RbKPtI6 (F-43m)

The starting structure is that of Rb2PtI6 (Fm-3m), with half of the Rb replaced by K in one ordered arrangement.

How was it computed?
PBEsol: plane-wave DFT (VASP), gave the structure
HSE06@PBE: hybrid DFT (GPAW), at the PBEsol geometry
MACE-MPA-0: machine-learned potential, relaxed for itself

Computing times, on virtual CPUs of a shared server
Method | k-points | One run
PBEsol (VASP) | 4×4×4 | not given
rSCAN (GPAW) | 4×4×4 | 5 min on 2 CPUs
HSE06@PBE (GPAW) | 2×2×2 | 89 s on 2 CPUs
MACE-MPA-0 | n/a | under 1 s on 1 CPU
One run is the wall time to compute the 9-atom cell from scratch, at fixed geometry with those k-points, plus any analysis of its bands, orbitals and charges, which differs between methods.

A machine-learned potential finds that this structure, once disturbed, distorts and gains at least 6 meV per atom. Spin-orbit coupling is left out of the properties listed below, though the crystal holds I and Pt. The formation energy's elemental references include the I2 molecule.

What does the calculation predict?
Property | Method and value
Band gap (eV) | PBEsol gives 0.20, HSE06@PBE gives 0.94
Formation energy (eV/atom) | PBEsol gives −0.970, MACE-MPA-0 gives −0.937
Volume per atom (Å³) | PBEsol gives 38.01, MACE-MPA-0 gives 42.17
Bulk modulus (GPa) | PBEsol gives 13, MACE-MPA-0 gives 9

The PBEsol gap is so narrow that the bands may be crossed or inverted. Local-orbital PBEsol in the program SIESTA disagrees on the formation energy, giving −1.231 eV/atom.

What is known of its stability?
At 0 K, PBEsol finds it unstable, with imaginary vibration at the zone centre (down to 27i cm⁻¹).

Where are the atoms?
data_RbKPtI6
_symmetry_space_group_name_H-M 'F-43m'
_symmetry_Int_Tables_number 216
_cell_length_a 11.102
_cell_length_b 11.102
_cell_length_c 11.102
_cell_angle_alpha 90
_cell_angle_beta 90
_cell_angle_gamma 90
loop_
_atom_site_label
_atom_site_fract_x
_atom_site_fract_y
_atom_site_fract_z
K1 0.25 0.25 0.25
Rb1 0.25 0.25 0.75
I1 0 0 0.2403
Pt1 0 0 0